Relaxed structures: Pd3CuGa2

In Pd3CuGa2, one Cu atom in 4 was replaced by Pt or Au. All runs used one cell of 24 atoms, in which the atoms and the lattice relaxed.

Pd3CuGa2 (P4/mmm), relaxed in PBEsol:
{"group": "P4/mmm", "cell": {"a": 3.132, "c": 8.45}, "sites": [["Cu", "1d", 0.5, 0.5, 0.5], ["Ga", "2h", 0.5, 0.5, 0.178], ["Pd", "1a", 0, 0, 0], ["Pd", "2g", 0, 0, 0.3329]]}

Pd3CuGa2 (P4/mmm), relaxed in r2SCAN+rVV10:
{"group": "P4/mmm", "cell": {"a": 3.127, "c": 8.489}, "sites": [["Cu", "1d", 0.5, 0.5, 0.5], ["Ga", "2h", 0.5, 0.5, 0.1775], ["Pd", "1a", 0, 0, 0], ["Pd", "2g", 0, 0, 0.3326]]}

Pd3CuGa2 (P4/mmm), relaxed in HSE06:
{"group": "P4/mmm", "cell": {"a": 3.151, "c": 8.555}, "sites": [["Cu", "1d", 0.5, 0.5, 0.5], ["Ga", "2h", 0.5, 0.5, 0.1778], ["Pd", "1a", 0, 0, 0], ["Pd", "2g", 0, 0, 0.33]]}

Pd3CuGa2 (P4/mmm), relaxed in HISS:
{"group": "P4/mmm", "cell": {"a": 3.136, "c": 8.565}, "sites": [["Cu", "1d", 0.5, 0.5, 0.5], ["Ga", "2h", 0.5, 0.5, 0.1773], ["Pd", "1a", 0, 0, 0], ["Pd", "2g", 0, 0, 0.3292]]}

Pt substituting for Cu in Pd3CuGa2 (P4/mmm), 1 in 4, relaxed in r2SCAN:
{"group": "I4/mmm", "cell": {"a": 6.331, "c": 17.043}, "sites": [["Cu", "2a", 0, 0, 0], ["Cu", "4c", 0, 0.5, 0], ["Ga", "4e", 0, 0, 0.1656], ["Ga", "4e", 0, 0, 0.3439], ["Ga", "8g", 0, 0.5, 0.1611], ["Pd", "8f", 0.25, 0.25, 0.25], ["Pd", "16m", 0.2407, 0.2407, 0.0852], ["Pt", "2b", 0, 0, 0.5]]}

Pt substituting for Cu in Pd3CuGa2 (P4/mmm), 1 in 4, relaxed in PBEsol:
{"group": "I4/mmm", "cell": {"a": 6.302, "c": 16.933}, "sites": [["Cu", "2a", 0, 0, 0], ["Cu", "4c", 0, 0.5, 0], ["Ga", "4e", 0, 0, 0.1656], ["Ga", "4e", 0, 0, 0.3436], ["Ga", "8g", 0, 0.5, 0.1611], ["Pd", "8f", 0.25, 0.25, 0.25], ["Pd", "16m", 0.2409, 0.2409, 0.0849], ["Pt", "2b", 0, 0, 0.5]]}

Pt substituting for Cu in Pd3CuGa2 (P4/mmm), 1 in 4, relaxed in r2SCAN+rVV10:
{"group": "I4/mmm", "cell": {"a": 6.301, "c": 16.986}, "sites": [["Cu", "2a", 0, 0, 0], ["Cu", "4c", 0, 0.5, 0], ["Ga", "4e", 0, 0, 0.1657], ["Ga", "4e", 0, 0, 0.3435], ["Ga", "8g", 0, 0.5, 0.1612], ["Pd", "8f", 0.25, 0.25, 0.25], ["Pd", "16m", 0.2408, 0.2408, 0.0851], ["Pt", "2b", 0, 0, 0.5]]}

Pt substituting for Cu in Pd3CuGa2 (P4/mmm), 1 in 4, relaxed in HSE06:
{"group": "I4/mmm", "cell": {"a": 6.339, "c": 17.134}, "sites": [["Cu", "2a", 0, 0, 0], ["Cu", "4c", 0, 0.5, 0], ["Ga", "4e", 0, 0, 0.1651], ["Ga", "4e", 0, 0, 0.3449], ["Ga", "8g", 0, 0.5, 0.1611], ["Pd", "8f", 0.25, 0.25, 0.25], ["Pd", "16m", 0.2416, 0.2416, 0.0862], ["Pt", "2b", 0, 0, 0.5]]}

Pt substituting for Cu in Pd3CuGa2 (P4/mmm), 1 in 4, relaxed in HISS:
{"group": "I4/mmm", "cell": {"a": 6.315, "c": 17.127}, "sites": [["Cu", "2a", 0, 0, 0], ["Cu", "4c", 0, 0.5, 0], ["Ga", "4e", 0, 0, 0.1652], ["Ga", "4e", 0, 0, 0.3452], ["Ga", "8g", 0, 0.5, 0.1612], ["Pd", "8f", 0.25, 0.25, 0.25], ["Pd", "16m", 0.2417, 0.2417, 0.0867], ["Pt", "2b", 0, 0, 0.5]]}

Au substituting for Cu in Pd3CuGa2 (P4/mmm), 1 in 4, relaxed in r2SCAN:
{"group": "I4/mmm", "cell": {"a": 6.326, "c": 17.164}, "sites": [["Au", "2b", 0, 0, 0.5], ["Cu", "2a", 0, 0, 0], ["Cu", "4c", 0, 0.5, 0], ["Ga", "4e", 0, 0, 0.1653], ["Ga", "4e", 0, 0, 0.339], ["Ga", "8g", 0, 0.5, 0.1614], ["Pd", "8f", 0.25, 0.25, 0.25], ["Pd", "16m", 0.2411, 0.2411, 0.0861]]}

Au substituting for Cu in Pd3CuGa2 (P4/mmm), 1 in 4, relaxed in PBEsol:
{"group": "I4/mmm", "cell": {"a": 6.305, "c": 17.016}, "sites": [["Au", "2b", 0, 0, 0.5], ["Cu", "2a", 0, 0, 0], ["Cu", "4c", 0, 0.5, 0], ["Ga", "4e", 0, 0, 0.1652], ["Ga", "4e", 0, 0, 0.3392], ["Ga", "8g", 0, 0.5, 0.1612], ["Pd", "8f", 0.25, 0.25, 0.25], ["Pd", "16m", 0.2412, 0.2412, 0.0856]]}

Au substituting for Cu in Pd3CuGa2 (P4/mmm), 1 in 4, relaxed in r2SCAN+rVV10:
{"group": "I4/mmm", "cell": {"a": 6.295, "c": 17.108}, "sites": [["Au", "2b", 0, 0, 0.5], ["Cu", "2a", 0, 0, 0], ["Cu", "4c", 0, 0.5, 0], ["Ga", "4e", 0, 0, 0.1654], ["Ga", "4e", 0, 0, 0.3389], ["Ga", "8g", 0, 0.5, 0.1616], ["Pd", "8f", 0.25, 0.25, 0.25], ["Pd", "16m", 0.2412, 0.2412, 0.0859]]}

Au substituting for Cu in Pd3CuGa2 (P4/mmm), 1 in 4, relaxed in HSE06:
{"group": "I4/mmm", "cell": {"a": 6.334, "c": 17.261}, "sites": [["Au", "2b", 0, 0, 0.5], ["Cu", "2a", 0, 0, 0], ["Cu", "4c", 0, 0.5, 0], ["Ga", "4e", 0, 0, 0.1647], ["Ga", "4e", 0, 0, 0.339], ["Ga", "8g", 0, 0.5, 0.1616], ["Pd", "8f", 0.25, 0.25, 0.25], ["Pd", "16m", 0.2424, 0.2424, 0.0872]]}

Au substituting for Cu in Pd3CuGa2 (P4/mmm), 1 in 4, relaxed in HISS:
{"group": "I4/mmm", "cell": {"a": 6.289, "c": 17.367}, "sites": [["Au", "2b", 0, 0, 0.5], ["Cu", "2a", 0, 0, 0], ["Cu", "4c", 0, 0.5, 0], ["Ga", "4e", 0, 0, 0.165], ["Ga", "4e", 0, 0, 0.3388], ["Ga", "8g", 0, 0.5, 0.1621], ["Pd", "8f", 0.25, 0.25, 0.25], ["Pd", "16m", 0.2428, 0.2428, 0.0878]]}
